Relaxed structures: CsRbPdC2

In CsRbPdC2, every C atom was replaced by Si or Ge. Each began in the structure of CsRbPdC2, and the atoms and the lattice relaxed within its symmetry.

CsRbPdC2 (P3m1), relaxed in LDA (our DFT code):
{"group": "P3m1", "cell": {"a": 5.34, "c": 5.201}, "sites": [["C", "1c", "2/3", "1/3", 0.1127], ["C", "1c", "2/3", "1/3", 0.3553], ["Cs", "1a", 0, 0, 0.9882], ["Pd", "1c", "2/3", "1/3", 0.7321], ["Rb", "1b", "1/3", "2/3", 0.4366]]}

CsRbPdC2 (P3m1), relaxed in OFR2 (VASP):
{"group": "P3m1", "cell": {"a": 5.466, "c": 5.265}, "sites": [["C", "1c", "2/3", "1/3", 0.1079], ["C", "1c", "2/3", "1/3", 0.3506], ["Cs", "1a", 0, 0, 0.0007], ["Pd", "1c", "2/3", "1/3", 0.7275], ["Rb", "1b", "1/3", "2/3", 0.4381]]}

CsRbPdC2 (P3m1), relaxed in HSE06 (our DFT code):
{"group": "P3m1", "cell": {"a": 5.566, "c": 5.293}, "sites": [["C", "1c", "2/3", "1/3", 0.1104], ["C", "1c", "2/3", "1/3", 0.3477], ["Cs", "1a", 0, 0, 0.9964], ["Pd", "1c", "2/3", "1/3", 0.7272], ["Rb", "1b", "1/3", "2/3", 0.4431]]}

CsRbPdGe2 (P-6m2), relaxed in LDA (our DFT code):
{"group": "P-6m2", "cell": {"a": 5.863, "c": 6.805}, "sites": [["Cs", "1f", "2/3", "1/3", 0.5], ["Ge", "2h", "1/3", "2/3", 0.1608], ["Pd", "1d", "1/3", "2/3", 0.5], ["Rb", "1a", 0, 0, 0]]}

CsRbPdGe2 (P-6m2), relaxed in r2SCAN (our DFT code):
{"group": "P-6m2", "cell": {"a": 6.118, "c": 6.89}, "sites": [["Cs", "1f", "2/3", "1/3", 0.5], ["Ge", "2h", "1/3", "2/3", 0.1596], ["Pd", "1d", "1/3", "2/3", 0.5], ["Rb", "1a", 0, 0, 0]]}

CsRbPdGe2 (P-6m2), relaxed in OFR2 (VASP):
{"group": "P-6m2", "cell": {"a": 6.029, "c": 6.868}, "sites": [["Cs", "1f", "2/3", "1/3", 0.5], ["Ge", "2h", "1/3", "2/3", 0.1601], ["Pd", "1d", "1/3", "2/3", 0.5], ["Rb", "1a", 0, 0, 0]]}

CsRbPdGe2 (P-6m2), relaxed in HSE06 (our DFT code):
{"group": "P-6m2", "cell": {"a": 6.175, "c": 6.923}, "sites": [["Cs", "1f", "2/3", "1/3", 0.5], ["Ge", "2h", "1/3", "2/3", 0.1586], ["Pd", "1d", "1/3", "2/3", 0.5], ["Rb", "1a", 0, 0, 0]]}

CsRbPdGe2 (P-6m2), relaxed in HISS+SOC (our DFT code):
{"group": "P-6m2", "cell": {"a": 6.157, "c": 6.898}, "sites": [["Cs", "1f", "2/3", "1/3", 0.5], ["Ge", "2h", "1/3", "2/3", 0.1577], ["Pd", "1d", "1/3", "2/3", 0.5], ["Rb", "1a", 0, 0, 0]]}
